Crystal record: Sn3GeN2 (P63/mmc)

This crystal was built from Ti3GeN2 (P63/mmc) by replacing Ti by Sn.

How was it computed?
We optimised the atoms and lattice with plane-wave r2SCAN in VASP, keeping the symmetry. For comparison we relaxed it with PBEsol (VASP), the machine-learned potential MACE-MPA-0 and SOGGA11 (VASP).

Computing times, on virtual CPUs of a shared Intel Xeon server
Method | k-points | One run
r2SCAN (VASP) | 12×12×2 | 71 s on 16 CPUs
PBEsol (VASP) | 12×12×2 | 2.7 min on 4 CPUs
SOGGA11 (VASP) | 12×12×2 | 1.7 min on 6 CPUs
HSE06 (VASP) | 12×12×2 | 98 min on 16 CPUs
MACE-MPA-0 | n/a | under 1 s on 1 CPU
One run is the wall time to compute the 12-atom cell from scratch, at fixed geometry with those k-points, plus any analysis of its bands, orbitals and charges, which differs between methods. HSE06 (VASP) takes its exact exchange from every second k-point along each axis.

A machine-learned potential finds that this structure, once disturbed, distorts and gains at least 139 meV per atom. SOGGA11 is a GGA of the Minnesota family, which keeps the gradient expansion to second order and was otherwise fitted to molecules. The density of states is a broadened average over interpolated bands, and can be 20% or more from the value at the Fermi level itself.

Where are the atoms?
data_Sn3GeN2
_symmetry_space_group_name_H-M 'P63/mmc'
_symmetry_Int_Tables_number 194
_cell_length_a 3.284
_cell_length_b 3.284
_cell_length_c 21.863
_cell_angle_alpha 90
_cell_angle_beta 90
_cell_angle_gamma 120
loop_
_atom_site_label
_atom_site_fract_x
_atom_site_fract_y
_atom_site_fract_z
N1 0.6667 0.3333 0.0546
Sn1 0 0 0
Sn2 0.3333 0.6667 0.1376
Ge1 0 0 0.25

What does the calculation predict?
Formation energy (eV/atom): r2SCAN gives 0.492, PBEsol gives 0.312, MACE-MPA-0 gives 0.423, SOGGA11 gives 0.419
Volume per atom (Å³): r2SCAN gives 17.02, PBEsol gives 16.77, MACE-MPA-0 gives 17.86, SOGGA11 gives 16.89
Density of states within 0.4 eV of E_F (states/eV per atom): r2SCAN gives 0.33, PBEsol gives 0.35, SOGGA11 gives 0.35

It has no band gap in r2SCAN. It has none in HSE06 either.

What is known of its stability?
At 0 K, MACE-MPA-0 finds it unstable, with imaginary vibration at the zone centre (down to 161i cm⁻¹). In r2SCAN it is unstable against its elements.